Relaxed structures: Ca2Ir2GaSi

In Ca2Ir2GaSi, one Ca atom in 8 (8-fold site) was replaced by Na, Mg or Y. All runs used one cell of 24 atoms, in which the atoms and the lattice relaxed.

Ca2Ir2GaSi (P4mm), relaxed in HISS:
{"group": "P4mm", "cell": {"a": 4.185, "c": 6.982}, "sites": [["Ca", "1a", 0, 0, 0.6435], ["Ca", "1b", 0.5, 0.5, 0.0028], ["Ga", "1b", 0.5, 0.5, 0.5172], ["Ir", "2c", 0, 0.5, 0.3151], ["Si", "1a", 0, 0, 0.1551]]}

Na substituting for Ca (8-fold site) in Ca2Ir2GaSi (P4mm), 1 in 8, relaxed in r2SCAN:
{"group": "I4mm", "cell": {"a": 8.386, "c": 13.83}, "sites": [["Ca", "2a", 0, 0, 0.9275], ["Ca", "4b", 0, 0.5, 0.4287], ["Ca", "8c", 0.2474, 0.2474, 0.2496], ["Ga", "8c", 0.2481, 0.2481, 0.4889], ["Ir", "8d", 0, 0.2493, 0.5928], ["Ir", "8d", 0, 0.2501, 0.0918], ["Na", "2a", 0, 0, 0.4238], ["Si", "2a", 0, 0, 0.1737], ["Si", "2a", 0, 0, 0.6761], ["Si", "4b", 0, 0.5, 0.1757]]}

Na substituting for Ca (8-fold site) in Ca2Ir2GaSi (P4mm), 1 in 8, relaxed in PBEsol:
{"group": "I4mm", "cell": {"a": 8.324, "c": 13.765}, "sites": [["Ca", "2a", 0, 0, 0.9267], ["Ca", "4b", 0, 0.5, 0.428], ["Ca", "8c", 0.2478, 0.2478, 0.2503], ["Ga", "8c", 0.2481, 0.2481, 0.4878], ["Ir", "8d", 0, 0.2491, 0.5929], ["Ir", "8d", 0, 0.25, 0.0918], ["Na", "2a", 0, 0, 0.421], ["Si", "2a", 0, 0, 0.1754], ["Si", "2a", 0, 0, 0.6781], ["Si", "4b", 0, 0.5, 0.1771]]}

Na substituting for Ca (8-fold site) in Ca2Ir2GaSi (P4mm), 1 in 8, relaxed in HSE06:
{"group": "I4mm", "cell": {"a": 8.375, "c": 13.933}, "sites": [["Ca", "2a", 0, 0, 0.9271], ["Ca", "4b", 0, 0.5, 0.4283], ["Ca", "8c", 0.2473, 0.2473, 0.2497], ["Ga", "8c", 0.2479, 0.2479, 0.4905], ["Ir", "8d", 0, 0.2495, 0.5932], ["Ir", "8d", 0, 0.2502, 0.092], ["Na", "2a", 0, 0, 0.4236], ["Si", "2a", 0, 0, 0.1716], ["Si", "2a", 0, 0, 0.6739], ["Si", "4b", 0, 0.5, 0.174]]}

Na substituting for Ca (8-fold site) in Ca2Ir2GaSi (P4mm), 1 in 8, relaxed in HISS:
{"group": "I4mm", "cell": {"a": 8.36, "c": 13.93}, "sites": [["Ca", "2a", 0, 0, 0.9278], ["Ca", "4b", 0, 0.5, 0.4289], ["Ca", "8c", 0.2474, 0.2474, 0.2493], ["Ga", "8c", 0.248, 0.248, 0.4916], ["Ir", "8d", 0, 0.2496, 0.5931], ["Ir", "8d", 0, 0.2503, 0.092], ["Na", "2a", 0, 0, 0.4244], ["Si", "2a", 0, 0, 0.1704], ["Si", "2a", 0, 0, 0.6723], ["Si", "4b", 0, 0.5, 0.1729]]}

Mg substituting for Ca (8-fold site) in Ca2Ir2GaSi (P4mm), 1 in 8, relaxed in r2SCAN:
{"group": "I4mm", "cell": {"a": 8.36, "c": 13.758}, "sites": [["Ca", "2a", 0, 0, 0.9244], ["Ca", "4b", 0, 0.5, 0.4265], ["Ca", "8c", 0.2451, 0.2451, 0.2507], ["Ga", "8c", 0.2481, 0.2481, 0.4859], ["Ir", "8d", 0, 0.2478, 0.5916], ["Ir", "8d", 0, 0.2496, 0.0907], ["Mg", "2a", 0, 0, 0.4475], ["Si", "2a", 0, 0, 0.1736], ["Si", "2a", 0, 0, 0.6796], ["Si", "4b", 0, 0.5, 0.1744]]}

Mg substituting for Ca (8-fold site) in Ca2Ir2GaSi (P4mm), 1 in 8, relaxed in PBEsol:
{"group": "I4mm", "cell": {"a": 8.301, "c": 13.672}, "sites": [["Ca", "2a", 0, 0, 0.924], ["Ca", "4b", 0, 0.5, 0.4258], ["Ca", "8c", 0.246, 0.246, 0.2513], ["Ga", "8c", 0.2485, 0.2485, 0.4848], ["Ir", "8d", 0, 0.2477, 0.5913], ["Ir", "8d", 0, 0.2493, 0.0911], ["Mg", "2a", 0, 0, 0.4428], ["Si", "2a", 0, 0, 0.1769], ["Si", "2a", 0, 0, 0.681], ["Si", "4b", 0, 0.5, 0.1759]]}

Mg substituting for Ca (8-fold site) in Ca2Ir2GaSi (P4mm), 1 in 8, relaxed in HSE06:
{"group": "I4mm", "cell": {"a": 8.35, "c": 13.849}, "sites": [["Ca", "2a", 0, 0, 0.9237], ["Ca", "4b", 0, 0.5, 0.4261], ["Ca", "8c", 0.2447, 0.2447, 0.2507], ["Ga", "8c", 0.2479, 0.2479, 0.4873], ["Ir", "8d", 0, 0.2478, 0.5921], ["Ir", "8d", 0, 0.2497, 0.0907], ["Mg", "2a", 0, 0, 0.4483], ["Si", "2a", 0, 0, 0.1714], ["Si", "2a", 0, 0, 0.6781], ["Si", "4b", 0, 0.5, 0.1728]]}

Mg substituting for Ca (8-fold site) in Ca2Ir2GaSi (P4mm), 1 in 8, relaxed in HISS:
{"group": "I4mm", "cell": {"a": 8.334, "c": 13.845}, "sites": [["Ca", "2a", 0, 0, 0.9241], ["Ca", "4b", 0, 0.5, 0.4267], ["Ca", "8c", 0.2446, 0.2446, 0.2503], ["Ga", "8c", 0.2478, 0.2478, 0.4883], ["Ir", "8d", 0, 0.248, 0.5921], ["Ir", "8d", 0, 0.2498, 0.0905], ["Mg", "2a", 0, 0, 0.45], ["Si", "2a", 0, 0, 0.1699], ["Si", "2a", 0, 0, 0.6768], ["Si", "4b", 0, 0.5, 0.1717]]}

Y substituting for Ca (8-fold site) in Ca2Ir2GaSi (P4mm), 1 in 8, relaxed in r2SCAN:
{"group": "I4mm", "cell": {"a": 8.387, "c": 13.805}, "sites": [["Ca", "2a", 0, 0, 0.9273], ["Ca", "4b", 0, 0.5, 0.426], ["Ca", "8c", 0.2492, 0.2492, 0.2494], ["Ga", "8c", 0.2495, 0.2495, 0.4873], ["Ir", "8d", 0, 0.2501, 0.592], ["Ir", "8d", 0, 0.2503, 0.0914], ["Si", "2a", 0, 0, 0.1756], ["Si", "2a", 0, 0, 0.6779], ["Si", "4b", 0, 0.5, 0.1767], ["Y", "2a", 0, 0, 0.4358]]}

Y substituting for Ca (8-fold site) in Ca2Ir2GaSi (P4mm), 1 in 8, relaxed in PBEsol:
{"group": "I4mm", "cell": {"a": 8.321, "c": 13.724}, "sites": [["Ca", "2a", 0, 0, 0.9265], ["Ca", "4b", 0, 0.5, 0.4249], ["Ca", "8c", 0.2492, 0.2492, 0.2503], ["Ga", "8c", 0.2496, 0.2496, 0.486], ["Ir", "8d", 0, 0.2502, 0.5918], ["Ir", "8d", 0, 0.2503, 0.0915], ["Si", "2a", 0, 0, 0.1776], ["Si", "2a", 0, 0, 0.679], ["Si", "4b", 0, 0.5, 0.1784], ["Y", "2a", 0, 0, 0.4344]]}

Y substituting for Ca (8-fold site) in Ca2Ir2GaSi (P4mm), 1 in 8, relaxed in HSE06:
{"group": "I4mm", "cell": {"a": 8.374, "c": 13.905}, "sites": [["Ca", "2a", 0, 0, 0.9266], ["Ca", "4b", 0, 0.5, 0.4254], ["Ca", "8c", 0.2491, 0.2491, 0.2495], ["Ga", "8c", 0.249, 0.249, 0.4889], ["Ir", "8d", 0, 0.25, 0.5926], ["Ir", "8d", 0, 0.2502, 0.0914], ["Si", "2a", 0, 0, 0.1729], ["Si", "2a", 0, 0, 0.6767], ["Si", "4b", 0, 0.5, 0.1749], ["Y", "2a", 0, 0, 0.4365]]}

Y substituting for Ca (8-fold site) in Ca2Ir2GaSi (P4mm), 1 in 8, relaxed in HISS:
{"group": "I4mm", "cell": {"a": 8.358, "c": 13.905}, "sites": [["Ca", "2a", 0, 0, 0.927], ["Ca", "4b", 0, 0.5, 0.4261], ["Ca", "8c", 0.2489, 0.2489, 0.2491], ["Ga", "8c", 0.2489, 0.2489, 0.4899], ["Ir", "8d", 0, 0.2499, 0.5927], ["Ir", "8d", 0, 0.2501, 0.0912], ["Si", "2a", 0, 0, 0.1715], ["Si", "2a", 0, 0, 0.676], ["Si", "4b", 0, 0.5, 0.1734], ["Y", "2a", 0, 0, 0.4371]]}
